Relaxed structures: ZnS

One point defect at a time was put into ZnS: S vacancy; Zn vacancy; Li interstitial. The perfect cell has 36 atoms. Its lattice was held, and the atoms relaxed.

A neutral S vacancy in ZnS (P63mc), 36-atom cell, relaxed in PBE (VASP):
35
Lattice="6.31 -3.3327 -5.7724 6.31 -3.3327 5.7724 -6.31 -6.6654 0" pbc="T T T"
S 3.94 -8.882 -3.842
Zn 3.095 -4.737 -3.845
S 6.995 -4.309 -3.85
Zn -0.606 -8.758 -3.745
Zn -2.808 -7.98 -2.351
Zn 6.359 -5.529 -1.958
S 0.745 -7.77 -1.924
Zn 3.101 -7.794 -1.928
S 7.111 -7.764 -1.924
S 3.971 -5.564 -1.885
Zn -0.004 -5.536 -1.883
S 10.278 -5.548 -1.927
Zn 3.187 -11.045 -0.05
S 3.951 -2.191 -0.054
Zn 0.002 -8.869 0.028
S 3.964 -8.855 0.018
Zn 6.337 -8.91 -0.017
S 10.284 -8.913 -0.029
Zn -3.229 -4.509 -0.007
S 0.808 -4.416 0.022
Zn 3.17 -4.395 0.025
S 7.153 -4.444 0.015
Zn 0.082 -2.17 -0.016
S 7.005 -11.153 0.085
S 0.807 -7.762 1.948
S 7.117 -7.769 1.927
Zn -3.234 -7.747 1.878
Zn -0.003 -5.547 1.927
S 3.982 -5.536 1.93
Zn 3.17 -7.755 1.965
Zn 6.345 -5.515 1.964
S 3.95 -8.92 3.84
S 7.279 -4.457 3.813
Zn 3.158 -4.43 3.845
Zn 0.065 -8.924 3.866

A neutral Zn vacancy in ZnS (P63mc), 36-atom cell, spin-polarized, relaxed in PBE (VASP):
{"group": "R3m", "cell": {"a": 11.545, "c": 18.93}, "sites": [["S", "3a", 0, 0, 0.3196], ["S", "3a", 0, 0, 0.6525], ["S", "3a", 0, 0, 0.9891], ["S", "9b", 0.1108, 0.5554, 0.1528], ["S", "9b", 0.1111, 0.5555, 0.8199], ["S", "9b", 0.1111, 0.5555, 0.4858], ["S", "18c", 0.0002, 0.3341, 0.6528], ["Zn", "3a", 0, 0, 0.4443], ["Zn", "3a", 0, 0, 0.7775], ["Zn", "9b", 0.1076, 0.2152, 0.9449], ["Zn", "9b", 0.11, 0.555, 0.278], ["Zn", "9b", 0.1107, 0.5554, 0.9423], ["Zn", "18c", 0.0015, 0.3304, 0.1114]]}

A neutral Li interstitial in ZnS (P63mc), 36-atom cell, spin-polarized, relaxed in PBE (VASP):
{"group": "R3m", "cell": {"a": 11.545, "c": 18.93}, "sites": [["Li", "3a", 0, 0, 0.1024], ["S", "9b", 0.1079, 0.2159, 0.8758], ["S", "9b", 0.1103, 0.2206, 0.2065], ["S", "9b", 0.1109, 0.2218, 0.542], ["S", "9b", 0.2207, 0.1104, 0.3745], ["S", "9b", 0.2209, 0.1104, 0.043], ["S", "9b", 0.2216, 0.4431, 0.3748], ["Zn", "9b", 0.1066, 0.5533, 0.6663], ["Zn", "9b", 0.1098, 0.2195, 0.6665], ["Zn", "9b", 0.1107, 0.2215, 0.332], ["Zn", "9b", 0.2163, 0.4326, 0.8372], ["Zn", "9b", 0.2206, 0.4411, 0.4991], ["Zn", "9b", 0.2219, 0.111, 0.4996]]}
